Crystal record: GeSbF5 (C2/c)

This crystal was built from SnBiF5 (C2/c) by replacing Sn by Ge, then replacing Bi by Sb.

The geometry is from r2SCAN (our DFT code, 500 eV cutoff) under symmetry constraints. Single-point runs followed with the hybrid HSE06 (VASP). Values from PBEsol (our DFT code) follow a separate relaxation.

Computing times, on virtual CPUs of a shared AMD EPYC server
Method | k-points | One run
r2SCAN (our DFT code) | 5×5×3 | 63 s on 1 CPU
PBEsol (our DFT code) | 5×5×3 | 53 s on 1 CPU
r2SCAN+D3(BJ) (VASP) | 5×5×3 | not given
HSE06 (VASP) | 3×3×2 | not given
sX-LDA (VASP) | 3×3×2 | not given
One run is the wall time to compute the 14-atom cell from scratch, at fixed geometry with those k-points, plus any analysis of its bands, orbitals and charges, which differs between methods.

A machine-learned potential finds that this structure, once disturbed, distorts and gains at least 53 meV per atom. Spin-orbit coupling is left out of the properties listed below, though the crystal holds Sb.

The crystal is monoclinic (C2/c). Its primitive cell in extended XYZ format, in Å:
14
Lattice="4.3527 -3.646 0.0795 4.3527 3.646 0.0795 -3.0184 0 7.9003" pbc="T T T"
F 3.598 3.051 2.055
F 2.089 -3.051 6.005
F 4.451 -1.554 1.001
F 1.236 1.554 7.059
F 2.746 -1.554 3.109
F 2.941 1.554 4.951
F 0.463 0.47 4.662
F 5.224 -0.47 3.397
F 3.714 0.47 7.347
F 1.973 -0.47 0.712
Ge 3.598 -0.209 2.055
Ge 2.089 0.209 6.005
Sb 0 0 0
Sb -1.509 0 3.95

Property | r2SCAN | HSE06 | PBEsol
Band gap (eV) | 2.99 | 3.66 | 2.48
Formation energy (eV/atom) | −2.208 | n/a | −2.129
Volume per atom (Å³) | 18.04 | n/a | 18.55
Bulk modulus (GPa) | n/a | n/a | 25
Harmonic-mean electron mass (m_e) | n/a | n/a | 0.513
Mean electronic permittivity | 3.14 | n/a | 3.36

In r2SCAN the conduction edge is mainly Sb p. LDA in the program GPAW has no result, as its relaxation didn't settle in 14 steps. Local-orbital PBEsol in the program CP2K has no result, as its relaxation didn't settle in 14 steps.

At 0 K, r2SCAN finds it unstable, with imaginary vibration at the zone centre (down to 303i cm⁻¹).